Computed properties of Zr4GaCdC2 (P-6m2)

This crystal was derived from Zr4GaSnC2 (P-6m2) by replacing Sn by Cd.

The geometry is from r2SCAN (VASP, 520 eV cutoff) under symmetry constraints. Values from PBEsol (VASP), the machine-learned potential SevenNet-l3i5 and SG4 (VASP) follow a separate relaxation.

Computing times, on virtual CPUs of a shared Intel Xeon server
Method | k-points | One run
r2SCAN (VASP) | 12×12×3 | 3.9 min on 2 CPUs
PBEsol (VASP) | 12×12×3 | 2.4 min on 1 CPU
SG4 (VASP) | 12×12×3 | 2.7 min on 1 CPU
SevenNet-l3i5 | n/a | under 1 s on 1 CPU
One run is the wall time to compute the 8-atom cell from scratch, at fixed geometry with those k-points, plus any analysis of its bands, orbitals and charges, which differs between methods.

The formation energy's elemental references include diamond-cubic C. SG4 is a GGA for solids, built on the semiclassical atom's expansion to fourth order. The density of states is a broadened average over interpolated bands, and can be 20% or more from the value at the Fermi level itself.

Formation energy (eV/atom): r2SCAN gives −0.765, PBEsol gives −0.699, SevenNet-l3i5 gives −0.667
Volume per atom (Å³): r2SCAN gives 17.71, PBEsol gives 17.23, SevenNet-l3i5 gives 17.99, SG4 gives 17.23
Bulk modulus (GPa): SevenNet-l3i5 gives 103
Density of states at E_F (states/eV per atom): r2SCAN gives 0.48, PBEsol gives 0.57, SG4 gives 0.56

It has no band gap in r2SCAN, and the states at the Fermi level are mainly Zr d.

At 0 K, SevenNet-l3i5 finds no imaginary vibration in a supercell of 32 atoms.

The crystal is hexagonal (P-6m2). Its primitive cell in POSCAR format:
Zr4GaCdC2
1.0
3.3326 0 0
-1.6663 2.8861 0
0 0 14.7271
C Ga Zr Cd
2 1 4 1
Direct
0.6667 0.3333 0.2404
0.6667 0.3333 0.7596
0 0 0
0 0 0.3255
0 0 0.6745
0.3333 0.6667 0.1544
0.3333 0.6667 0.8456
0.3333 0.6667 0.5